Relaxed structures: CsRbH4N2

In CsRbH4N2, every N atom was replaced by P or As. Each began in the structure of CsRbH4N2, and the atoms and the lattice relaxed within its symmetry.

CsRbH4N2 (Pm), relaxed in optPBE-vdW (VASP):
{"group": "Pm", "cell": {"a": 5.071, "b": 4.118, "c": 6.632, "beta": 99.33}, "sites": [["Cs", "1a", 0.0004, 0, 0.0052], ["H", "2c", 0.1314, 0.1936, 0.5692], ["H", "2c", 0.4598, 0.3062, 0.8415], ["N", "1a", 0.0844, 0, 0.4706], ["N", "1b", 0.5296, 0.5, 0.9339], ["Rb", "1b", 0.5969, 0.5, 0.4051]]}

CsRbH4N2 (Pm), relaxed in r2SCAN+rVV10 (our DFT code):
{"group": "Pm", "cell": {"a": 4.933, "b": 4.003, "c": 6.517, "beta": 98.7}, "sites": [["Cs", "1a", 0.0041, 0, 0.0097], ["H", "2c", 0.1288, 0.1972, 0.5788], ["H", "2c", 0.4606, 0.3022, 0.8304], ["N", "1a", 0.0908, 0, 0.4781], ["N", "1b", 0.5275, 0.5, 0.9244], ["Rb", "1b", 0.5927, 0.5, 0.4056]]}

CsRbH4N2 (Pm), relaxed in LDA (CP2K):
{"group": "Pm", "cell": {"a": 4.819, "b": 3.915, "c": 6.416, "beta": 99.82}, "sites": [["Cs", "1a", 0.0024, 0, 0.0149], ["H", "2c", 0.1365, 0.2038, 0.5872], ["H", "2c", 0.4547, 0.2955, 0.8212], ["N", "1a", 0.1042, 0, 0.4831], ["N", "1b", 0.5118, 0.5, 0.9214], ["Rb", "1b", 0.593, 0.5, 0.3999]]}

CsRbH4P2 (Pm), relaxed in PBEsol (our DFT code):
{"group": "Pm", "cell": {"a": 5.742, "b": 4.52, "c": 7.333, "beta": 98.27}, "sites": [["Cs", "1a", 0.0311, 0, 0.9687], ["H", "2c", 0.1225, 0.2295, 0.5895], ["H", "2c", 0.4694, 0.2706, 0.8202], ["P", "1a", 0.0659, 0, 0.4539], ["P", "1b", 0.5436, 0.5, 0.9525], ["Rb", "1b", 0.5694, 0.5, 0.4418]]}

CsRbH4P2 (Pm), relaxed in r2SCAN+rVV10 (our DFT code):
{"group": "Pm", "cell": {"a": 5.782, "b": 4.528, "c": 7.363, "beta": 97.2}, "sites": [["Cs", "1a", 0.0364, 0, 0.9682], ["H", "2c", 0.1098, 0.2284, 0.5861], ["H", "2c", 0.482, 0.2719, 0.8231], ["P", "1a", 0.0606, 0, 0.4532], ["P", "1b", 0.5483, 0.5, 0.9532], ["Rb", "1b", 0.565, 0.5, 0.4432]]}

CsRbH4P2 (Pm), relaxed in LDA (CP2K):
{"group": "Pm", "cell": {"a": 5.687, "b": 4.343, "c": 7.195, "beta": 98.62}, "sites": [["Cs", "1a", 0.0274, 0, 0.9747], ["H", "2c", 0.1279, 0.2379, 0.5962], ["H", "2c", 0.4661, 0.2624, 0.812], ["P", "1a", 0.0698, 0, 0.4593], ["P", "1b", 0.5368, 0.5, 0.9468], ["Rb", "1b", 0.5717, 0.5, 0.4389]]}

CsRbH4As2 (Pm), relaxed in PBEsol (our DFT code):
{"group": "Pm", "cell": {"a": 5.849, "b": 4.608, "c": 7.502, "beta": 90.42}, "sites": [["As", "1a", 0.0494, 0, 0.4384], ["As", "1b", 0.5457, 0.5, 0.9706], ["Cs", "1a", 0.046, 0, 0.9602], ["H", "2c", 0.0557, 0.2396, 0.5816], ["H", "2c", 0.5457, 0.2605, 0.8273], ["Rb", "1b", 0.5498, 0.5, 0.4494]]}

CsRbH4As2 (Pm), relaxed in optPBE-vdW (VASP):
{"group": "Pm", "cell": {"a": 5.938, "b": 4.739, "c": 7.639, "beta": 90.15}, "sites": [["As", "1a", 0.0514, 0, 0.4337], ["As", "1b", 0.5462, 0.5, 0.9755], ["Cs", "1a", 0.0461, 0, 0.956], ["H", "2c", 0.054, 0.2347, 0.5757], ["H", "2c", 0.5454, 0.2662, 0.8328], ["Rb", "1b", 0.5513, 0.5, 0.4539]]}

CsRbH4As2 (Pm), relaxed in r2SCAN+rVV10 (our DFT code):
{"group": "Pm", "cell": {"a": 5.855, "b": 4.65, "c": 7.502, "beta": 90.03}, "sites": [["As", "1a", 0.0522, 0, 0.4396], ["As", "1b", 0.5437, 0.5, 0.9694], ["Cs", "1a", 0.0444, 0, 0.9596], ["H", "2c", 0.0554, 0.2362, 0.5807], ["H", "2c", 0.5455, 0.2643, 0.8278], ["Rb", "1b", 0.5516, 0.5, 0.4506]]}

CsRbH4As2 (Pm), relaxed in BLYP (SIESTA):
{"group": "Pm", "cell": {"a": 6.034, "b": 4.851, "c": 7.875, "beta": 91.14}, "sites": [["As", "1a", 0.0461, 0, 0.4355], ["As", "1b", 0.5538, 0.5, 0.9745], ["Cs", "1a", 0.051, 0, 0.9619], ["H", "2c", 0.0539, 0.2301, 0.5741], ["H", "2c", 0.543, 0.2705, 0.8355], ["Rb", "1b", 0.5492, 0.5, 0.4453]]}
